Relaxed structures: Tl5InS4

Sheets with different numbers of (100) layers were taken from layered Tl5InS4, stacked as in the bulk. Indices refer to the conventional cell of the ordered crystal (C2/m). Each sheet stands free in vacuum, and its atoms and in-plane lattice relaxed.

Tl5InS4 (C2/m), relaxed in rev-vdW-DF2 (VASP):
{"group": "C2/m", "cell": {"a": 17.86, "b": 3.995, "c": 8.246, "beta": 107.97}, "sites": [["In", "2c", 0, 0, 0.5], ["S", "4i", 0.0213, 0.5, 0.7283], ["S", "4i", 0.1541, 0, 0.5403], ["Tl", "2a", 0, 0, 0], ["Tl", "4i", 0.1563, 0.5, 0.2932], ["Tl", "4i", 0.189, 0.5, 0.814]]}

A sheet of Tl5InS4 (C2/m), 1 layer, relaxed in r2SCAN+rVV10 (VASP):
10
Lattice="3.9332 0 0 0 8.2743 0 0 0 19.4235" pbc="T T F"
Tl 1.967 5.723 6.482
S 0 3.682 7.124
Tl 1.967 1.656 7.159
S 1.967 5.911 9.372
Tl 0 0 9.712
In 0 4.137 9.712
S 1.967 2.363 10.051
S 0 4.592 12.299
Tl 1.967 6.618 12.264
Tl 1.967 2.552 12.941

A sheet of Tl5InS4 (C2/m), 1 layer, relaxed in rev-vdW-DF2 (VASP):
10
Lattice="3.9786 0 0 0 8.2801 0 0 0 19.4235" pbc="T T F"
Tl 1.989 5.756 6.474
Tl 1.989 1.674 7.118
S 0 3.713 7.112
S 1.989 5.93 9.389
Tl 0 0 9.712
In 0 4.14 9.712
S 1.989 2.35 10.034
S 0 4.567 12.311
Tl 1.989 6.606 12.305
Tl 1.989 2.524 12.949

A sheet of Tl5InS4 (C2/m), 2 layers, relaxed in r2SCAN+rVV10 (VASP):
20
Lattice="3.9456 0 0 0 8.049 0 0 0 27.9201" pbc="T T F"
Tl 1.973 6.108 6.426
Tl 1.973 1.971 6.938
S 0 4.057 6.984
S 1.973 6.232 9.361
In 0 4.443 9.53
S 1.973 2.616 9.8
Tl 0 0.346 10.336
S 0 4.61 12.203
Tl 1.973 6.606 12.521
Tl 1.973 2.552 12.693
Tl 0 0.139 15.227
Tl 0 4.134 15.399
S 1.973 6.13 15.717
Tl 1.973 2.345 17.584
S 0 0.075 18.12
In 1.973 6.297 18.39
S 0 4.509 18.56
S 1.973 6.683 20.936
Tl 0 0.72 20.982
Tl 0 4.632 21.494

A sheet of Tl5InS4 (C2/m), 2 layers, relaxed in rev-vdW-DF2 (VASP):
20
Lattice="3.9888 0 0 0 8.0839 0 0 0 27.9201" pbc="T T F"
Tl 1.994 6.135 6.407
Tl 1.994 1.985 6.888
S 0 4.077 6.959
S 1.994 6.243 9.356
In 0 4.443 9.521
S 1.994 2.597 9.775
Tl 0 0.336 10.304
S 0 4.594 12.199
Tl 1.994 6.608 12.507
Tl 1.994 2.537 12.69
Tl 0 0.165 15.23
Tl 0 4.179 15.413
S 1.994 6.192 15.721
Tl 1.994 2.367 17.616
S 0 0.106 18.146
In 1.994 6.344 18.399
S 0 4.544 18.564
Tl 0 0.718 21.032
S 1.994 6.709 20.961
Tl 0 4.652 21.513
